CaLiAs (P-62m)

CaLiAs was derived from CaAgAs (P-62m) by replacing Ag by Li.

Method
We optimised the atoms and lattice with plane-wave PBE in our DFT code, keeping the symmetry. We then ran the hybrid HSE06 (our DFT code) and MS2 (VASP) on the result. For comparison we relaxed it with the machine-learned potential PET-OMAD-S.

Computing times, on virtual CPUs of a shared Intel Xeon (Granite Rapids) server
Method | k-points | One run
PBE (our DFT code) | 5×5×7 | 21 s on 1 CPU
MS2 (VASP) | 5×5×7 | not given
HSE06 (our DFT code) | 3×3×4 | 2.4 min on 1 CPU
PET-OMAD-S | n/a | under 1 s on 1 CPU
One run is the wall time to compute the 9-atom cell from scratch, at fixed geometry with those k-points, plus any analysis of its bands, orbitals and charges, which differs between methods.

Structure
The crystal is hexagonal (P-62m). Its primitive cell in POSCAR format:
CaLiAs
1.0
7.1674 0 0
-3.5837 6.2072 0
0 0 4.2628
Ca As Li
3 3 3
Direct
0 0.5789 0.5
0.4211 0.4211 0.5
0.5789 0 0.5
0 0 0.5
0.3333 0.6667 0
0.6667 0.3333 0
0 0.2362 0
0.7638 0.7638 0
0.2362 0 0

Stability
At 0 K, PBE finds no imaginary vibration at the zone centre.

Properties
Property | Method and value
Band gap (eV) | PBE gives 1.26, HSE06 gives 1.99, MS2 gives 1.63
Formation energy (eV/atom) | PBE gives −1.065, PET-OMAD-S gives −1.076
Volume per atom (Å³) | PBE gives 21.07, PET-OMAD-S gives 20.30
Bulk modulus (GPa) | PBE gives 45, PET-OMAD-S gives 46
Harmonic-mean electron mass (m_e) | PBE gives 0.288, MS2 gives 0.323
Harmonic-mean hole mass (m_e) | PBE gives 0.27, MS2 gives 0.31
Shear modulus (GPa) | PBE gives 37, PET-OMAD-S gives 37
Highest TO phonon at Γ (cm⁻¹) | PBE gives 366, PET-OMAD-S gives 379

In PBE the gap is direct; the valence edge is mainly As p; the conduction edge is mainly Ca d.